Relaxed structures: YRhPdIn

One point defect at a time was put into YRhPdIn: In-on-Rh antisite; Pd vacancy. The perfect cell has 32 atoms. Its lattice was held, and the atoms relaxed.

A neutral In-on-Rh antisite in YRhPdIn (F-43m), 32-atom cell, relaxed in r2SCAN:
{"group": "F-43m", "cell": {"a": 13.359}, "sites": [["In", "4d", 0.25, 0.25, 0.75], ["In", "16e", 0.1216, 0.1216, 0.8784], ["In", "16e", 0.1268, 0.1268, 0.3732], ["Pd", "4a", 0, 0, 0], ["Pd", "4b", 0, 0, 0.5], ["Pd", "24g", 0.0006, 0.25, 0.75], ["Rh", "4c", 0.25, 0.25, 0.25], ["Rh", "24f", 0, 0, 0.2496], ["Y", "16e", 0.1203, 0.1203, 0.6203], ["Y", "16e", 0.1257, 0.1257, 0.1257]]}

A neutral In-on-Rh antisite in YRhPdIn (F-43m), 32-atom cell, relaxed in PBEsol:
{"group": "F-43m", "cell": {"a": 13.25}, "sites": [["In", "4d", 0.25, 0.25, 0.75], ["In", "16e", 0.1216, 0.1216, 0.8784], ["In", "16e", 0.1267, 0.1267, 0.3733], ["Pd", "4a", 0, 0, 0], ["Pd", "4b", 0, 0, 0.5], ["Pd", "24g", 0.0005, 0.25, 0.75], ["Rh", "4c", 0.25, 0.25, 0.25], ["Rh", "24f", 0, 0, 0.2497], ["Y", "16e", 0.1205, 0.1205, 0.6205], ["Y", "16e", 0.1257, 0.1257, 0.1257]]}

A neutral Pd vacancy in YRhPdIn (F-43m), 32-atom cell, relaxed in r2SCAN:
{"group": "F-43m", "cell": {"a": 13.359}, "sites": [["In", "16e", 0.1257, 0.1257, 0.8743], ["In", "16e", 0.1266, 0.1266, 0.3734], ["Pd", "4b", 0, 0, 0.5], ["Pd", "24g", 0.0022, 0.25, 0.25], ["Rh", "4c", 0.25, 0.25, 0.25], ["Rh", "4d", 0.25, 0.25, 0.75], ["Rh", "24f", 0, 0, 0.253], ["Y", "16e", 0.1189, 0.1189, 0.1189], ["Y", "16e", 0.125, 0.125, 0.625]]}

A neutral Pd vacancy in YRhPdIn (F-43m), 32-atom cell, relaxed in PBEsol:
{"group": "F-43m", "cell": {"a": 13.25}, "sites": [["In", "16e", 0.1256, 0.1256, 0.8744], ["In", "16e", 0.1265, 0.1265, 0.3735], ["Pd", "4b", 0, 0, 0.5], ["Pd", "24g", 0.0021, 0.25, 0.25], ["Rh", "4c", 0.25, 0.25, 0.25], ["Rh", "4d", 0.25, 0.25, 0.75], ["Rh", "24f", 0, 0, 0.2531], ["Y", "16e", 0.119, 0.119, 0.119], ["Y", "16e", 0.1251, 0.1251, 0.6251]]}
